Relaxed structures: TaRhNi2

In TaRhNi2, every Ni atom was replaced by Ir, Pt or Au. Each began in the structure of TaRhNi2, and the atoms and the lattice relaxed within its symmetry.

TaRhNi2 (P4/mmm), relaxed in r2SCAN+rVV10+SOC:
{"group": "P4/mmm", "cell": {"a": 3.682, "c": 3.759}, "sites": [["Ni", "2e", 0, 0.5, 0.5], ["Rh", "1c", 0.5, 0.5, 0], ["Ta", "1a", 0, 0, 0]]}

TaRhIr2 (P4/mmm), relaxed in r2SCAN+rVV10+SOC:
{"group": "P4/mmm", "cell": {"a": 3.882, "c": 3.862}, "sites": [["Ir", "2e", 0, 0.5, 0.5], ["Rh", "1c", 0.5, 0.5, 0], ["Ta", "1a", 0, 0, 0]]}

TaRhPt2 (P4/mmm), relaxed in r2SCAN+rVV10+SOC:
{"group": "P4/mmm", "cell": {"a": 3.882, "c": 3.99}, "sites": [["Pt", "2e", 0, 0.5, 0.5], ["Rh", "1c", 0.5, 0.5, 0], ["Ta", "1a", 0, 0, 0]]}

TaRhAu2 (P4/mmm), unstable to distortion according to a learned potential, relaxed in r2SCAN+rVV10+SOC:
{"group": "P4/mmm", "cell": {"a": 4.033, "c": 3.962}, "sites": [["Au", "2e", 0, 0.5, 0.5], ["Rh", "1c", 0.5, 0.5, 0], ["Ta", "1a", 0, 0, 0]]}

TaRhAu2 (P4/mmm), held on the lattice of TaRhNi2, relaxed in r2SCAN:
{"group": "P4/mmm", "cell": {"a": 3.693, "c": 3.775}, "sites": [["Au", "2e", 0, 0.5, 0.5], ["Rh", "1c", 0.5, 0.5, 0], ["Ta", "1a", 0, 0, 0]]}

TaRhAu2 (P4/mmm), held on the lattice of TaRhNi2, relaxed in PBEsol:
{"group": "P4/mmm", "cell": {"a": 3.682, "c": 3.756}, "sites": [["Au", "2e", 0, 0.5, 0.5], ["Rh", "1c", 0.5, 0.5, 0], ["Ta", "1a", 0, 0, 0]]}

TaRhAu2 (P4/mmm), held on the lattice of TaRhNi2, relaxed in r2SCAN+rVV10+SOC:
{"group": "P4/mmm", "cell": {"a": 3.683, "c": 3.758}, "sites": [["Au", "2e", 0, 0.5, 0.5], ["Rh", "1c", 0.5, 0.5, 0], ["Ta", "1a", 0, 0, 0]]}
